Magnetic moments of Rb4NiMn2O6 (C2/m)

The starting structure is that of K4Ni3O6 (C2/m), with the Ni on one of its sites replaced by Mn, and K replaced by Rb.

Method
VASP relaxed the atoms and the lattice in PBE+U, with PBE PAW potentials (O, Mn_pv, Ni_pv, Rb_sv), a 520 eV cutoff, Gaussian smearing of 0.05 eV, U = 3.9 eV on Mn d, U = 6.2 eV on Ni d and 4×3×3 k-points along the computed cell's own vectors. r2SCAN was run once at that geometry, with no U, from the same starting spins. The spins are collinear and spin–orbit coupling is left out, so no moment has an orbital part. An atom's moment is the part within a sphere round it, so the atoms' moments needn't add up to the cell's. In a test, such moments on V to Ni lay typically 0.2 to 0.4 μB from measured ordered moments. In a test, a search of spin orders like the one below ended with antiparallel spins for three in four known antiferromagnets, and with parallel ones for seven in eight ferromagnets.

Computing times, on virtual CPUs of a shared Intel Xeon server
Method | k-points | Work | Runs | Total CPU time
PBE+U (VASP) | 4×3×3 | 1 cell of 26 atoms, relaxed | 20 | 28 h
r2SCAN (VASP) | 4×3×3 | 1 cell of 26 atoms, fixed geometry | 1 | 96 min
A total includes any relaxation, mostly from another method's geometry, and further runs for band edges, spin states, other properties or references, whose cells and meshes can differ.

The PBE+U formation energy is against the pure elements, each relaxed by the same method but with no U on Mn or Ni. It includes the fitted corrections of Wang et al. (2021) that the Materials Project uses: −0.687 eV for each O, −1.668 eV for each Mn and −2.541 eV for each Ni. In a test on known compounds, such values lay typically 0.05 eV per atom from measured enthalpies, and over 0.18 in one case of ten. It doesn't show whether the crystal is stable against other compounds.

Structure
The crystal is monoclinic (C2/m). Its 26-atom cell in POSCAR format:
Rb4NiMn2O6
1.0
0 6.4743 0
0.2206 0 -8.2036
-9.7227 0 0.0709
O Mn Ni Rb
12 4 2 8
Direct
0.697 0.1607 0.5579
0.303 0.1607 0.5579
0.303 0.8393 0.4421
0.697 0.8393 0.4421
0.697 0.5 0.5
0.303 0.5 0.5
0.197 0.1607 0.0579
0.803 0.1607 0.0579
0.803 0.8393 0.9421
0.197 0.8393 0.9421
0.197 0.5 0
0.803 0.5 0
0 0.3274 0.0282
0 0.6726 0.9718
0.5 0.3274 0.5282
0.5 0.6726 0.4718
0 0 0
0.5 0 0.5
0 0.6285 0.3347
0 0.3715 0.6653
0 0.091 0.3433
0 0.909 0.6567
0.5 0.6285 0.8347
0.5 0.3715 0.1653
0.5 0.091 0.8433
0.5 0.909 0.1567

Spin moments in μB, in the same order of atoms:
PBE+U: 0.02 0.02 −0.02 −0.02 0.00 0.00 −0.02 −0.02 0.02 0.02 0.00 0.00 3.78 −3.78 −3.78 3.78 0.00 0.00 0.00 0.00 0.00 0.00 0.00 0.00 0.00 0.00
r2SCAN: −0.02 −0.02 0.02 0.02 0.00 0.00 0.02 0.02 −0.02 −0.02 0.00 0.00 3.59 −3.59 −3.59 3.59 0.00 0.00 0.00 0.00 0.00 0.00 0.00 0.00 0.00 0.00

Results
Property | Method and value
Net spin moment of the 26-atom cell | PBE+U gives 0.00 μB, r2SCAN gives 0.00 μB
Formation energy | PBE+U gives −1.656 eV/atom
Volume | PBE+U gives 19.86 Å³ per atom

In PBE+U the state given has antiparallel spins that cancel, and a gap at the computed k-points. Its spins started with sizes of 5 μB on Mn. The cell was doubled to hold this order. The crystal was first relaxed from a start with parallel spins, and two other patterns of signs were then tried at that geometry. The lower lay 13 meV per atom of Mn below the first state, so it was relaxed in its turn and is the one given. The first had parallel spins, with a net moment of 16.00 μB for this cell. An order that wasn't tried may lie lower. The same was done from high starting moments on Ni, which ended 5 meV per atom higher, with up to 1.7 μB on Ni. The relaxation kept the symmetry of the atoms and their starting spins. Any distortions of under 0.02 Å were then averaged out.